Relaxed structures: SnSi2C3

Biaxial strain was applied to SnSi2C3 in the (0001) plane. Positive strain is tensile. Indices refer to the conventional cell of the ordered crystal (P3m1). The atoms and the rest of the lattice relaxed, so that the only stress is the imposed one.

SnSi2C3 (P3m1), -1% biaxial strain in the (0001) plane, relaxed in PBE (VASP):
{"group": "P3m1", "cell": {"a": 3.224, "c": 8.344}, "sites": [["C", "1b", "1/3", "2/3", 0.0424], ["C", "1b", "1/3", "2/3", 0.2373], ["C", "1c", "2/3", "1/3", 0.5364], ["Si", "1a", 0, 0, 0.9668], ["Si", "1c", "2/3", "1/3", 0.3164], ["Sn", "1a", 0, 0, 0.6506]]}

SnSi2C3 (P3m1), -2% biaxial strain in the (0001) plane, relaxed in PBE (VASP):
{"group": "P3m1", "cell": {"a": 3.191, "c": 8.363}, "sites": [["C", "1b", "1/3", "2/3", 0.0426], ["C", "1b", "1/3", "2/3", 0.237], ["C", "1c", "2/3", "1/3", 0.5355], ["Si", "1a", 0, 0, 0.967], ["Si", "1c", "2/3", "1/3", 0.3164], ["Sn", "1a", 0, 0, 0.6515]]}

SnSi2C3 (P3m1), -3% biaxial strain in the (0001) plane, relaxed in PBE (VASP):
{"group": "P3m1", "cell": {"a": 3.159, "c": 8.385}, "sites": [["C", "1b", "1/3", "2/3", 0.043], ["C", "1b", "1/3", "2/3", 0.2366], ["C", "1c", "2/3", "1/3", 0.5344], ["Si", "1a", 0, 0, 0.9672], ["Si", "1c", "2/3", "1/3", 0.3163], ["Sn", "1a", 0, 0, 0.6524]]}

SnSi2C3 (P3m1), -3% biaxial strain in the (0001) plane, other dimensions held, relaxed in PBE (VASP):
{"group": "P3m1", "cell": {"a": 3.159, "c": 8.326}, "sites": [["C", "1b", "1/3", "2/3", 0.0423], ["C", "1b", "1/3", "2/3", 0.2367], ["C", "1c", "2/3", "1/3", 0.5351], ["Si", "1a", 0, 0, 0.9667], ["Si", "1c", "2/3", "1/3", 0.3163], ["Sn", "1a", 0, 0, 0.6528]]}
